Computed properties of Mo2Cr3 (I4/mmm)

This crystal was derived from V2Cr3 (I4/mmm) by replacing V by Mo.

How was it computed?
Structure relaxed by r2SCAN in the program VASP. Also run on that structure: RPA@r2SCAN (VASP). Relaxed separately: PBEsol (VASP) and the machine-learned potential SevenNet-0.

Computing times, on virtual CPUs of a shared Intel Xeon server
Method | k-points | One run
r2SCAN (VASP) | 14×14×14 | 3.7 min on 2 CPUs
PBEsol (VASP) | 14×14×14 | 2.1 min on 2 CPUs
MS-B86bl (VASP) | 14×14×14 | 7.3 min on 1 CPU
RPA@r2SCAN (VASP) | n/a | 1.9 h on 16 CPUs
SevenNet-0 | n/a | under 1 s on 1 CPU
One run is the wall time to compute the 5-atom cell from scratch, at fixed geometry with those k-points, plus any analysis of its bands, orbitals and charges, which differs between methods. The RPA's time for a cell covers about twenty starts of its program, on the primitive cell and several k-meshes, which count as one run.

The properties listed below are for a state with no moment on Cr. The RPA's numerical error is about 5 meV per atom in a crystal with a clear gap and 15 in one without, or at times three times that, so it doesn't resolve smaller differences. Its formation energies count from magnetic elements whose own energies can be 0.1 to 0.2 eV per atom off. The density of states is a broadened average over interpolated bands, and can be 20% or more from the value at the Fermi level itself.

Where are the atoms?
The crystal is tetragonal (I4/mmm). Its primitive cell in POSCAR format:
Mo2Cr3
1.0
0 -2.9711 0
-2.9711 0 0
1.4856 -1.4856 -7.4286
Mo Cr
2 3
Direct
0.3984 0.6016 0.2033
0.6016 0.3984 0.7967
0 0 0
0.2038 0.7962 0.5923
0.7962 0.2038 0.4077

What is known of its stability?
At 0 K, SevenNet-0 finds almost no stiffness against one strain. In r2SCAN it is unstable against its elements.

What does the calculation predict?
Property | Method and value
Formation energy (eV/atom) | r2SCAN gives 0.246, PBEsol gives 0.079, RPA@r2SCAN gives 0.073, SevenNet-0 gives 0.001
Volume per atom (Å³) | r2SCAN gives 13.12, PBEsol gives 12.90, SevenNet-0 gives 13.42
Density of states at E_F (states/eV per atom) | r2SCAN gives 0.68, PBEsol gives 0.76

It has no band gap in r2SCAN, and the states at the Fermi level are mainly Cr d and Mo d.

What has been measured?
A sample of this composition has been made, with a cell that fits Im-3m (Baen, 1950).